Orthorhombic La2Ti3MnB4 from first principles

This crystal was derived from LaMn2B2 (I4/mmm) by replacing 75% of the Mn by Ti in an ordered pattern.

We optimised the atoms and lattice with plane-wave PBEsol in Quantum ESPRESSO, keeping the symmetry. We then ran r2SCAN (VASP) on the result. For comparison we relaxed it with the machine-learned potential MACE-MPA-0.

Computing times, on virtual CPUs of a shared Intel Xeon server
Method | k-points | One run
PBEsol (Quantum ESPRESSO) | 6×7×7 | 4 min on 8 CPUs
r2SCAN (VASP) | 6×7×7 | not given
MACE-MPA-0 | n/a | under 1 s on 1 CPU
PBEsol+DMFT (w2dynamics) | 8×6×8 | not given
One run is the wall time to compute the 10-atom cell from scratch, at fixed geometry with those k-points, plus any analysis of its bands, orbitals and charges, which differs between methods. DMFT's k-points and times are for primitive cells, which can have fewer atoms, and one run covers its bands and all the iterations of its loop.

The properties listed below are for a state with no moment on Mn. The formation energy's elemental references include antiferromagnetic fcc Mn. The density of states is a broadened average over interpolated bands, and can be 20% or more from the value at the Fermi level itself.

The crystal is orthorhombic (C222). Its primitive cell in extended XYZ format, in Å:
10
Lattice="-3.7753 3.7753 0 -3.7394 -3.7394 0 -1.8697 -1.8697 5.508" pbc="T T T"
B -3.88 -3.736 3.94
B -3.617 0.014 3.94
B -5.623 -1.992 1.568
B -1.873 -1.729 1.568
Ti -3.766 1.897 2.754
Ti -3.748 -1.861 2.754
Ti -5.636 0.027 2.754
Mn -1.879 0.009 2.754
La -0.006 0.006 0
La -3.751 0.012 0

At 0 K, MACE-MPA-0 finds no imaginary vibration in a supercell of 80 atoms. Its PBEsol energy of mixing from LaMn2B2 and LaTi2B2 in the I4/mmm structure is +31 meV/atom.

Property | Method and value
Formation energy (eV/atom) | PBEsol gives −0.126, MACE-MPA-0 gives −0.163
Volume per atom (Å³) | PBEsol gives 15.55, MACE-MPA-0 gives 15.70
Bulk modulus (GPa) | MACE-MPA-0 gives 69
Density of states within 0.4 eV of E_F (states/eV per atom) | PBEsol gives 0.91, r2SCAN gives 0.78

It has no band gap in PBEsol. Dynamical mean-field theory (PBEsol+DMFT in w2dynamics; U = 6 eV and J = 0.76 eV on Mn d; U = 3.7 eV and J = 0.57 eV on Ti d; no 4f states) describes the paramagnet at 600 K. Such results depend on U and J. The paramagnet is a Fermi liquid. It has a mass enhancement of 1.2 and no large unscreened d moment.